Relaxed structures: Y3RhNi

Films of Y3RhNi were cut with (010) or (110) faces. Each has the bulk's composition, and bare surfaces. Indices refer to the conventional cell of the ordered crystal (P21/m). The in-plane lattice was held at the bulk's, and all atoms relaxed.

Y3RhNi (P21/m), relaxed in PBEsol:
{"group": "P2_1/m", "cell": {"a": 7.323, "b": 3.933, "c": 8.144, "beta": 108.96}, "sites": [["Ni", "2e", 0.0569, 0.75, 0.5816], ["Rh", "2e", 0.3659, 0.25, 0.1971], ["Y", "2e", 0.0948, 0.75, 0.2406], ["Y", "2e", 0.3062, 0.75, 0.9307], ["Y", "2e", 0.3604, 0.25, 0.6015]]}

The (010) surface of Y3RhNi (P21/m), 11.8 Å film, relaxed in r2SCAN:
30
Lattice="8.2888 0.0138 0 -2.4194 6.9839 0 0 0 22.836" pbc="T T F"
Y -0.641 4.629 6.047
Y 3.956 2.503 6.608
Y 4.089 6.397 6.603
Rh 0.922 2.472 6.729
Ni 1.243 6.601 6.734
Rh 5.485 4.652 8.035
Y 1.664 0.454 8.405
Y 7.025 2.312 8.408
Ni 4.791 0.507 8.489
Y 1.701 4.453 8.521
Y 4.136 6.312 10.343
Y 4.107 2.516 10.437
Ni 1.21 6.625 10.438
Rh 0.761 2.511 10.481
Y -1.12 4.864 10.492
Y 6.99 2.133 12.344
Ni 4.659 0.373 12.398
Y 1.762 4.481 12.399
Rh 5.109 4.486 12.355
Y 1.734 0.686 12.493
Y 4.169 2.544 14.315
Ni 1.078 6.491 14.347
Y -1.155 4.685 14.428
Y 4.205 6.544 14.431
Rh 0.385 2.346 14.801
Ni 4.626 0.396 16.102
Rh 4.948 4.526 16.107
Y 1.78 0.601 16.233
Y 1.914 4.494 16.228
Y 6.51 2.369 16.789

The (010) surface of Y3RhNi (P21/m), 11.8 Å film, relaxed in PBEsol:
30
Lattice="8.142 0.0046 0 -2.3842 6.9256 0 0 0 22.836" pbc="T T F"
Y -0.691 4.573 6.11
Y 4.002 6.384 6.64
Y 3.871 2.49 6.659
Ni 1.172 6.537 6.734
Rh 0.888 2.45 6.786
Rh 5.349 4.617 8.097
Y 1.625 0.432 8.442
Ni 4.687 0.517 8.504
Y 6.891 2.288 8.471
Y 1.67 4.439 8.531
Y 4.008 2.5 10.437
Y 4.041 6.263 10.352
Ni 1.161 6.552 10.448
Rh 0.779 2.491 10.484
Y -1.105 4.818 10.51
Y 6.863 2.113 12.326
Ni 4.597 0.378 12.388
Y 1.75 4.431 12.399
Rh 4.979 4.439 12.352
Y 1.717 0.667 12.484
Y 4.088 2.491 14.305
Ni 1.071 6.413 14.332
Y -1.133 4.643 14.365
Y 4.133 6.499 14.394
Rh 0.409 2.313 14.739
Ni 4.586 0.393 16.102
Rh 4.87 4.48 16.05
Y 1.756 0.546 16.196
Y 1.887 4.44 16.177
Y 6.448 2.357 16.726

The (110) surface of Y3RhNi (P21/m), 13.7 Å film, relaxed in r2SCAN:
40
Lattice="8.2888 0.012 0 -2.4194 8.0353 0 0 0 26.2993" pbc="T T F"
Y 6.92 2.995 6.557
Y 4.118 6.831 6.883
Ni 1.403 7.069 7.007
Y 1.788 4.423 7.798
Rh 5.216 4.499 7.939
Y 4.075 1.666 8.315
Rh 0.56 1.919 8.348
Y -0.742 6.93 8.849
Ni 2.331 6.901 9.075
Y -1.11 3.704 9.743
Y 6.995 0.383 9.773
Y 4.112 5.041 10.363
Ni 1.176 5.258 10.441
Rh 4.966 2.253 10.917
Y 1.75 2.335 10.985
Rh -1.731 7.699 11.721
Y 1.685 7.739 11.767
Ni 2.246 4.948 12.542
Y -0.679 5.237 12.732
Y 7.163 1.718 12.858
Y 4.564 6.527 13.441
Y 4.117 2.997 13.568
Ni 1.192 3.285 13.757
Y 1.754 0.494 14.532
Rh 5.169 0.534 14.578
Y 1.689 5.899 15.314
Rh -1.528 5.98 15.382
Ni 2.263 2.976 15.859
Y -0.673 3.193 15.936
Y 4.732 7.862 16.526
Y 4.548 4.529 16.557
Ni 1.107 1.332 17.224
Y 4.181 1.303 17.45
Rh 2.878 6.314 17.951
Y -0.636 6.568 17.984
Rh 6.511 3.746 18.36
Y 1.65 3.811 18.501
Ni 2.035 1.164 19.292
Y 7.609 1.414 19.416
Y 4.807 5.251 19.743

The (110) surface of Y3RhNi (P21/m), 13.7 Å film, relaxed in PBEsol:
40
Lattice="8.142 0.004 0 -2.3842 7.9642 0 0 0 26.2993" pbc="T T F"
Y 6.833 2.867 6.644
Y 4.055 6.775 6.958
Ni 1.357 6.999 7.042
Y 1.767 4.391 7.853
Rh 5.116 4.419 8
Y 3.969 1.635 8.344
Rh 0.612 1.871 8.396
Y -0.735 6.858 8.898
Ni 2.287 6.862 9.123
Y 6.869 0.392 9.801
Y -1.081 3.661 9.779
Y 4.045 5.024 10.408
Ni 1.148 5.206 10.462
Rh 4.863 2.235 10.922
Y 1.738 2.326 11.013
Rh -1.682 7.622 11.719
Y 1.632 7.67 11.79
Ni 2.215 4.93 12.565
Y -0.674 5.164 12.734
Y 7.025 1.682 12.843
Y 4.487 6.477 13.456
Y 4.044 2.991 13.566
Ni 1.155 3.225 13.734
Y 1.737 0.485 14.509
Rh 5.052 0.533 14.58
Y 1.632 5.829 15.287
Rh -1.494 5.92 15.377
Ni 2.222 2.949 15.837
Y -0.675 3.131 15.891
Y 4.451 4.494 16.52
Y 4.643 7.767 16.499
Ni 1.083 1.293 17.176
Y 4.105 1.296 17.401
Rh 2.758 6.284 17.903
Y -0.599 6.52 17.956
Rh 6.395 3.74 18.299
Y 1.603 3.764 18.447
Ni 2.013 1.156 19.257
Y 7.456 1.384 19.341
Y 4.679 5.292 19.655
